Relaxed structures: Ta2Si

In Ta2Si, every Si atom was replaced by Be or Ni. Each began in the structure of Ta2Si, and the atoms and the lattice relaxed within its symmetry.

Ta2Ni (I4/mcm), held on the lattice of Ta2Si, relaxed in PBEsol:
{"group": "I4/mcm", "cell": {"a": 6.137, "c": 5.039}, "sites": [["Ni", "4a", 0, 0, 0.25], ["Ta", "8h", 0.1594, 0.3406, 0]]}
